Computed properties of MgMn2PbO6 (R3)

This crystal was derived from MgMn2SnO6 (R3) by replacing Sn by Pb.

How was it computed?
The geometry is from r2SCAN (VASP, 520 eV cutoff) under symmetry constraints. Single-point runs followed with MVS (VASP). Values from PBEsol (VASP) and the machine-learned potential MACE-MPA-0 follow a separate relaxation.

Computing times, on virtual CPUs of a shared Intel Xeon server
Method | k-points | One run
r2SCAN (VASP) | 8×8×8 | not given
r2SCAN (GPAW) | 8×8×8 | 16 min on 8 CPUs
PBEsol (VASP) | 8×8×8 | not given
MVS (VASP) | 8×8×8 | not given
HSE06 (VASP) | 5×5×5 | not given
MACE-MPA-0 | n/a | under 1 s on 1 CPU
PBEsol+DMFT (w2dynamics) | 8×8×8 | not given
One run is the wall time to compute the 10-atom cell from scratch, at fixed geometry with those k-points, plus any analysis of its bands, orbitals and charges, which differs between methods. DMFT's k-points and times are for primitive cells, which can have fewer atoms, and one run covers its bands and all the iterations of its loop.

r2SCAN tends to overstate a metal's moments. The formation energy's elemental references include antiferromagnetic fcc Mn. MVS is the meta-GGA “made very simple”, a forerunner of SCAN. The density of states is a broadened average over interpolated bands, and can be 20% or more from the value at the Fermi level itself. Bulk MgMn2PbO6 was computed with parallel spins. At its relaxed geometry under PBEsol, one antiparallel start ends within 15 meV per magnetic atom, so the true order is left open. A review of the runs doubts the volume per atom from MACE-MPA-0, as this method may have relaxed the cell to another structure than the given one.

Where are the atoms?
Trigonal, R3 (No. 146, hexagonal axes), with a = 5.263 Å, c = 13.307 Å
O 9b (0.3202, 0.0931, 0.1147), 9b (0.2804, 0.3367, 0.2863)
Mg 3a (0, 0, 0.9978)
Mn 3a (0, 0, 0.2123), 3a (0, 0, 0.7055)
Pb 3a (0, 0, 0.4701)

What does the calculation predict?
Method | Formation energy (eV/atom) | Spin moment per atom (μB) | Volume per atom (Å³) | Density of states at E_F (states/eV per atom)
r2SCAN | −1.974 | 0.60 | 10.64 | 0.20
PBEsol | −1.768 | 0.60 | 10.47 | 0.24
MACE-MPA-0 | n/a | n/a | 11.54 | n/a
MVS | n/a | 0.64 | n/a | 0.28

It has no band gap in r2SCAN, and the states at the Fermi level are mainly Mn d and O p. Dynamical mean-field theory (PBEsol+DMFT in w2dynamics; U = 6.8 eV and J = 0.76 eV on Mn d; a static U of 8 eV on O p) describes the paramagnet at 600 K. Such results depend on U and J, and a gap is typically 0.6 eV off. The paramagnet is an insulator, whose states are 13% Mn d just below the gap and 77% just above. It has a gap of about 0.2 eV and unscreened d moments of up to 3.0 μB.

What is known of its stability?
At 0 K, MACE-MPA-0 finds it unstable, with imaginary vibration at the zone centre (down to 46i cm⁻¹).